Relaxed structures: AsP3

One point defect at a time was put into AsP3: P vacancy; As-on-P antisite; H interstitial. The perfect cell has 36 atoms. Its lattice was held, and the atoms relaxed.

AsP3 (R3), relaxed in r2SCAN+rVV10:
{"group": "R3", "cell": {"a": 7.876, "c": 4.509}, "sites": [["As", "3a", 0, 0, 0.9976], ["P", "9b", 0.133, 0.7689, 0.4183]]}

A neutral P vacancy in AsP3 (R3), 36-atom cell, spin-polarized, relaxed in r2SCAN:
35
Lattice="-3.959 6.8572 4.5596 -7.918 0 -4.5596 -3.959 -6.8572 4.5596" pbc="T T T"
P -9.9 0.767 -1.16
P -7.519 -2.046 -1.135
P -6.32 1.414 -1.122
As -7.933 0.044 -0.059
P -9.897 -3.928 0.185
P -3.533 0.274 0.326
P -6.313 -3.127 0.399
P -11.454 0.224 0.36
P -10.285 3.734 0.402
P -5.999 2.954 0.494
As -7.947 -4.571 1.38
As -3.947 2.293 1.479
As -11.767 2.296 1.569
P -11.431 -4.391 1.799
P -6.007 -1.506 1.937
P -10.254 -0.924 1.853
P -2.384 -0.82 1.878
P -9.902 5.318 1.931
P -7.474 2.484 2.136
As -11.846 -2.328 2.907
As -4.009 -2.13 2.986
As -7.928 4.622 3.071
P -14.014 1.266 3.183
P -5.956 -6.122 3.324
P -7.554 -2.103 3.431
P -9.9 0.635 3.41
P -3.542 4.787 3.388
P -6.355 1.382 3.789
As -8.001 -0.105 4.612
P -6.32 -3.219 4.913
P -11.499 0.173 4.899
P -6.184 2.612 5.719
P -5.939 -1.624 6.41
P -10.316 -0.91 6.442
As -7.846 0.091 8.861

A neutral P vacancy in AsP3 (R3), 36-atom cell, spin-polarized, relaxed in PBEsol:
35
Lattice="-3.905 6.7636 4.3657 -7.8099 0 -4.3657 -3.905 -6.7636 4.3657" pbc="T T T"
P -7.462 -2.053 -1.099
P -9.751 0.821 -1.142
P -6.2 1.344 -1.097
As -7.833 0.035 0.052
P -9.756 -3.814 0.169
P -11.398 0.139 0.247
P -3.533 0.246 0.276
P -6.163 -3.127 0.37
P -5.901 2.969 0.444
P -10.089 3.659 0.365
As -7.831 -4.514 1.42
As -3.889 2.261 1.508
As -11.62 2.282 1.572
P -11.337 -4.358 1.703
P -10.103 -0.975 1.706
P -2.25 -0.838 1.746
P -5.863 -1.432 1.846
P -9.752 5.332 1.839
P -7.427 2.436 2.01
As -11.705 -2.297 2.881
As -3.87 -2.086 2.98
P -13.794 1.237 3.041
As -7.825 4.574 3.027
P -5.867 -5.985 3.137
P -7.489 -2.095 3.238
P -9.779 0.677 3.183
P -3.547 4.706 3.223
P -6.242 1.346 3.605
As -7.912 -0.109 4.469
P -11.41 0.152 4.639
P -6.19 -3.22 4.674
P -6.153 2.626 5.496
P -5.858 -1.539 6.105
P -10.138 -0.94 6.119
As -7.754 0.089 8.587

A neutral P vacancy in AsP3 (R3), 36-atom cell, spin-polarized, relaxed in r2SCAN+rVV10:
35
Lattice="-3.9379 6.8206 4.5095 -7.8757 0 -4.5095 -3.9379 -6.8206 4.5095" pbc="T T T"
P -9.841 0.776 -1.159
P -7.489 -2.046 -1.125
P -6.278 1.394 -1.118
As -7.892 0.04 -0.036
P -9.843 -3.889 0.18
P -11.412 0.216 0.338
P -3.528 0.267 0.312
P -6.263 -3.126 0.395
P -10.212 3.707 0.393
P -5.963 2.951 0.479
As -7.905 -4.549 1.389
As -3.928 2.277 1.485
As -11.704 2.288 1.566
P -11.388 -4.371 1.773
P -10.194 -0.931 1.82
P -2.35 -0.83 1.844
P -5.963 -1.487 1.915
P -9.842 5.307 1.909
P -7.451 2.468 2.101
As -11.788 -2.313 2.897
As -3.975 -2.125 2.978
P -13.935 1.26 3.142
As -7.881 4.598 3.061
P -5.92 -6.073 3.275
P -7.528 -2.096 3.386
P -9.848 0.647 3.36
P -3.54 4.757 3.35
P -6.314 1.371 3.738
As -7.961 -0.101 4.578
P -11.455 0.166 4.835
P -6.278 -3.215 4.854
P -6.164 2.615 5.652
P -5.909 -1.6 6.333
P -10.248 -0.917 6.362
As -7.807 0.094 8.787

A neutral As-on-P antisite in AsP3 (R3), 36-atom cell, relaxed in r2SCAN:
36
Lattice="-3.959 6.8572 4.5596 -7.918 0 -4.5596 -3.959 -6.8572 4.5596" pbc="T T T"
P -7.51 -2.059 -1.134
P -9.912 0.697 -1.126
P -6.325 1.389 -1.134
As -7.917 0.009 -0.04
As -11.87 6.823 0.008
P -9.908 -3.901 0.393
P -6.334 -3.171 0.395
P -11.467 0.227 0.398
P -3.561 0.214 0.401
P -5.952 2.978 0.382
P -10.27 3.665 0.397
As -7.91 -4.566 1.496
As -11.878 2.293 1.48
As -3.963 2.289 1.482
P -11.474 -4.351 1.911
P -5.975 -1.578 1.918
P -10.283 -0.894 1.914
P -2.389 -0.9 1.93
P -7.511 2.499 1.898
P -9.899 5.258 1.912
As -11.876 -2.28 3.003
As -3.999 -2.231 3.048
As -7.904 4.567 3.004
P -7.53 -2.073 3.429
P -9.912 0.693 3.435
P -6.309 1.377 3.403
P -3.55 4.774 3.441
P -5.941 -6.186 3.46
P -14.213 1.323 3.485
As -7.913 0 4.508
P -5.919 2.981 4.894
P -6.332 -3.18 4.95
P -11.457 0.218 4.969
As -7.616 2.452 6.45
P -5.957 -1.597 6.475
P -10.268 -0.9 6.484

A neutral As-on-P antisite in AsP3 (R3), 36-atom cell, relaxed in PBEsol:
36
Lattice="-3.905 6.7636 4.3657 -7.8099 0 -4.3657 -3.905 -6.7636 4.3657" pbc="T T T"
As -7.802 -0.036 -4.262
P -7.462 -2.04 -1.12
P -9.767 0.752 -1.112
P -6.198 1.337 -1.117
As -7.811 0.016 0.05
P -9.75 -3.797 0.338
P -6.205 -3.166 0.341
P -11.37 0.22 0.348
P -5.866 2.997 0.34
P -3.574 0.191 0.358
P -10.082 3.581 0.353
As -7.794 -4.509 1.519
As -11.712 2.272 1.513
As -3.917 2.256 1.51
P -11.368 -4.307 1.79
P -5.878 -1.504 1.806
P -10.103 -0.918 1.791
P -2.32 -0.928 1.825
P -7.467 2.447 1.796
P -9.748 5.25 1.802
As -11.715 -2.247 2.952
As -3.946 -2.199 3.025
As -7.796 4.507 2.97
P -7.484 -2.073 3.245
P -6.181 1.317 3.234
P -5.849 -6.051 3.29
P -9.763 0.734 3.254
P -13.97 1.257 3.309
P -3.555 4.691 3.267
As -7.808 -0.013 4.397
P -6.211 -3.18 4.709
P -11.351 0.191 4.726
P -5.823 2.997 4.661
P -5.868 -1.521 6.165
P -10.082 -0.931 6.182
As -7.563 2.407 6.156

A neutral As-on-P antisite in AsP3 (R3), 36-atom cell, relaxed in r2SCAN+rVV10:
36
Lattice="-3.9379 6.8206 4.5095 -7.8757 0 -4.5095 -3.9379 -6.8206 4.5095" pbc="T T T"
P -7.485 -2.049 -1.13
P -9.86 0.713 -1.122
P -6.281 1.373 -1.129
As -7.877 0.012 -0.02
As -11.806 6.784 0.029
P -9.848 -3.866 0.378
P -6.288 -3.163 0.382
P -11.424 0.226 0.387
P -3.559 0.206 0.391
P -5.92 2.978 0.372
P -10.202 3.635 0.388
As -7.863 -4.542 1.499
As -11.815 2.284 1.489
As -3.945 2.276 1.486
P -11.426 -4.331 1.879
P -5.939 -1.554 1.89
P -10.217 -0.898 1.882
P -2.367 -0.907 1.905
P -7.487 2.48 1.874
P -9.842 5.247 1.884
As -11.812 -2.266 2.986
As -3.978 -2.221 3.04
As -7.862 4.542 2.993
P -5.907 -6.141 3.416
P -7.505 -2.069 3.382
P -9.853 0.703 3.389
P -14.125 1.303 3.439
P -6.264 1.359 3.362
P -3.544 4.742 3.396
As -7.87 -0.002 4.478
P -5.885 2.982 4.838
P -6.289 -3.176 4.888
P -11.408 0.211 4.906
P -5.922 -1.576 6.395
P -10.201 -0.909 6.406
As -7.591 2.436 6.375

A neutral H interstitial in AsP3 (R3), 36-atom cell, relaxed in r2SCAN:
37
Lattice="-3.959 6.8572 4.5596 -7.918 0 -4.5596 -3.959 -6.8572 4.5596" pbc="T T T"
P -6.316 1.406 -1.15
P -7.516 -2.019 -1.13
P -9.924 0.724 -1.134
As -7.922 0.043 -0.039
P -5.952 3 0.346
P -9.897 -3.841 0.376
P -6.319 -3.129 0.376
P -3.561 0.231 0.37
P -11.457 0.263 0.407
P -10.304 3.721 0.409
As -3.961 2.308 1.43
As -7.907 -4.515 1.477
As -11.879 2.328 1.514
P -11.437 -4.299 1.909
P -5.95 -1.529 1.871
P -2.374 -0.86 1.915
P -10.223 -0.82 1.914
P -7.506 2.562 1.873
P -9.923 5.316 1.907
As -3.963 -2.231 3.007
As -7.918 4.628 2.973
As -11.722 -2.246 3.073
P -7.543 -1.986 3.34
P -5.971 -6.13 3.419
P -9.89 0.78 3.417
P -14.269 1.431 3.428
P -6.322 1.469 3.408
P -3.638 4.817 3.502
As -7.901 0.076 4.481
As -4.001 -6.768 4.555
P -6.386 -3.206 4.787
P -11.444 0.283 4.936
P -5.956 3.02 4.968
H -5.905 -0.666 6.117
P -10.277 -0.848 6.439
P -7.527 2.556 6.47
P -5.949 -1.998 6.602

A neutral H interstitial in AsP3 (R3), 36-atom cell, relaxed in PBEsol:
37
Lattice="-3.905 6.7636 4.3657 -7.8099 0 -4.3657 -3.905 -6.7636 4.3657" pbc="T T T"
P -7.483 -2.019 -1.111
P -9.781 0.794 -1.118
P -6.169 1.333 -1.132
As -11.722 -6.694 0.061
As -7.816 0.047 0.057
P -9.76 -3.721 0.326
P -6.184 -3.124 0.339
P -3.565 0.203 0.322
P -5.855 3.024 0.303
P -11.358 0.228 0.362
P -10.112 3.609 0.371
As -7.805 -4.455 1.505
As -11.729 2.293 1.535
As -3.909 2.263 1.487
P -11.356 -4.305 1.788
P -5.866 -1.446 1.786
P -10.03 -0.869 1.8
P -2.276 -0.885 1.796
P -7.467 2.498 1.765
P -9.789 5.309 1.791
As -7.814 4.561 2.934
As -11.57 -2.256 3.046
As -3.909 -2.197 2.966
P -5.87 -5.981 3.233
P -7.483 -1.986 3.237
P -9.767 0.829 3.242
P -14.011 1.384 3.238
P -6.183 1.401 3.23
P -3.666 4.693 3.319
As -7.819 0.089 4.39
P -6.199 -3.23 4.595
P -11.385 0.249 4.687
P -5.869 3.062 4.707
H -5.797 -0.516 5.777
P -10.1 -0.88 6.13
P -7.489 2.51 6.156
P -5.843 -1.858 6.302

A neutral H interstitial in AsP3 (R3), 36-atom cell, relaxed in r2SCAN+rVV10:
37
Lattice="-3.9379 6.8206 4.5095 -7.8757 0 -4.5095 -3.9379 -6.8206 4.5095" pbc="T T T"
P -7.492 -2.012 -1.121
P -9.868 0.739 -1.126
P -6.271 1.387 -1.144
As -7.881 0.044 -0.012
P -5.915 3.001 0.333
P -9.84 -3.808 0.363
P -6.274 -3.122 0.367
P -3.554 0.224 0.359
P -11.413 0.257 0.397
P -10.238 3.689 0.4
As -3.938 2.293 1.437
As -7.865 -4.492 1.484
As -11.818 2.318 1.521
P -5.914 -1.505 1.848
P -7.481 2.545 1.844
P -11.394 -4.287 1.879
P -2.348 -0.866 1.891
P -10.161 -0.83 1.884
P -9.868 5.304 1.88
As -3.941 -2.219 3.001
As -7.877 4.602 2.961
As -11.665 -2.241 3.061
P -7.516 -1.979 3.302
P -5.933 -6.086 3.373
P -9.836 0.789 3.37
P -14.179 1.412 3.381
P -6.279 1.453 3.363
P -3.633 4.78 3.452
As -3.974 -6.737 4.523
As -7.863 0.077 4.453
P -6.336 -3.203 4.728
P -11.399 0.277 4.875
P -5.923 3.023 4.907
H -5.865 -0.637 6.031
P -10.211 -0.857 6.358
P -7.503 2.539 6.393
P -5.913 -1.969 6.52
